Relaxed structures: Sc2GaAlO6

A uniaxial stress strained Sc2GaAlO6 along [1-100]. Positive strain is tensile. The atoms and the rest of the lattice relaxed, so that the only stress is the imposed one.

Sc2GaAlO6 (P-6m2), unstable to distortion according to a learned potential, relaxed in r2SCAN:
{"group": "P-6m2", "cell": {"a": 3.255, "c": 11.635}, "sites": [["Al", "1a", 0, 0, 0], ["Ga", "1d", "1/3", "2/3", 0.5], ["O", "1e", "2/3", "1/3", 0], ["O", "1f", "2/3", "1/3", 0.5], ["O", "2g", 0, 0, 0.1593], ["O", "2h", "1/3", "2/3", 0.3314], ["Sc", "2i", "2/3", "1/3", 0.2449]]}

Sc2GaAlO6 (P-6m2), -0.75% uniaxial strain along [1-100], relaxed in r2SCAN:
{"group": "Amm2", "cell": {"a": 11.662, "b": 3.263, "c": 5.595}, "sites": [["Al", "2a", 0, 0, 0.3324], ["Ga", "2b", 0.5, 0, 0.6674], ["O", "2a", 0, 0, 0.998], ["O", "2b", 0.5, 0, 0.0022], ["O", "4c", 0.1591, 0, 0.3338], ["O", "4c", 0.3315, 0, 0.6662], ["Sc", "4c", 0.2449, 0, 0.9999]]}

Sc2GaAlO6 (P-6m2), -0.75% uniaxial strain along [1-100], relaxed in PBEsol:
{"group": "Amm2", "cell": {"a": 11.629, "b": 3.262, "c": 5.593}, "sites": [["Al", "2a", 0, 0, 0.3325], ["Ga", "2b", 0.5, 0, 0.6675], ["O", "2a", 0, 0, 0.998], ["O", "2b", 0.5, 0, 0.0023], ["O", "4c", 0.1598, 0, 0.3338], ["O", "4c", 0.3309, 0, 0.6661], ["Sc", "4c", 0.245, 0, 0.9999]]}

Sc2GaAlO6 (P-6m2), -1.5% uniaxial strain along [1-100], relaxed in r2SCAN:
{"group": "Amm2", "cell": {"a": 11.689, "b": 3.272, "c": 5.552}, "sites": [["Al", "2a", 0, 0, 0.3316], ["Ga", "2b", 0.5, 0, 0.6682], ["O", "2a", 0, 0, 0.996], ["O", "2b", 0.5, 0, 0.0045], ["O", "4c", 0.159, 0, 0.3344], ["O", "4c", 0.3317, 0, 0.6656], ["Sc", "4c", 0.245, 0, 0.9998]]}

Sc2GaAlO6 (P-6m2), -1.5% uniaxial strain along [1-100], relaxed in PBEsol:
{"group": "Amm2", "cell": {"a": 11.655, "b": 3.271, "c": 5.551}, "sites": [["Al", "2a", 0, 0, 0.3317], ["Ga", "2b", 0.5, 0, 0.6683], ["O", "2a", 0, 0, 0.9959], ["O", "2b", 0.5, 0, 0.0046], ["O", "4c", 0.1596, 0, 0.3344], ["O", "4c", 0.331, 0, 0.6655], ["Sc", "4c", 0.245, 0, 0.9998]]}

Sc2GaAlO6 (P-6m2), -2.25% uniaxial strain along [1-100], relaxed in r2SCAN:
{"group": "Amm2", "cell": {"a": 11.713, "b": 3.281, "c": 5.51}, "sites": [["Al", "2a", 0, 0, 0.3308], ["Ga", "2b", 0.5, 0, 0.6689], ["O", "2a", 0, 0, 0.9939], ["O", "2b", 0.5, 0, 0.0069], ["O", "4c", 0.1588, 0, 0.3351], ["O", "4c", 0.3318, 0, 0.6649], ["Sc", "4c", 0.245, 0, 0.9997]]}

Sc2GaAlO6 (P-6m2), -2.25% uniaxial strain along [1-100], relaxed in PBEsol:
{"group": "Amm2", "cell": {"a": 11.679, "b": 3.281, "c": 5.508}, "sites": [["Al", "2a", 0, 0, 0.3308], ["Ga", "2b", 0.5, 0, 0.6691], ["O", "2a", 0, 0, 0.9937], ["O", "2b", 0.5, 0, 0.0071], ["O", "4c", 0.1595, 0, 0.3351], ["O", "4c", 0.3312, 0, 0.6649], ["Sc", "4c", 0.245, 0, 0.9997]]}

Sc2GaAlO6 (P-6m2), -2.25% uniaxial strain along [1-100], other dimensions held, relaxed in r2SCAN:
{"group": "Amm2", "cell": {"a": 11.635, "b": 3.255, "c": 5.51}, "sites": [["Al", "2a", 0, 0, 0.3316], ["Ga", "2b", 0.5, 0, 0.6682], ["O", "2a", 0, 0, 0.9955], ["O", "2b", 0.5, 0, 0.005], ["O", "4c", 0.1589, 0, 0.3347], ["O", "4c", 0.3318, 0, 0.6653], ["Sc", "4c", 0.245, 0, 0.9998]]}

Sc2GaAlO6 (P-6m2), -2.25% uniaxial strain along [1-100], other dimensions held, relaxed in PBEsol:
{"group": "Amm2", "cell": {"a": 11.601, "b": 3.254, "c": 5.508}, "sites": [["Al", "2a", 0, 0, 0.3316], ["Ga", "2b", 0.5, 0, 0.6683], ["O", "2a", 0, 0, 0.9955], ["O", "2b", 0.5, 0, 0.0051], ["O", "4c", 0.1596, 0, 0.3347], ["O", "4c", 0.3312, 0, 0.6653], ["Sc", "4c", 0.245, 0, 0.9998]]}
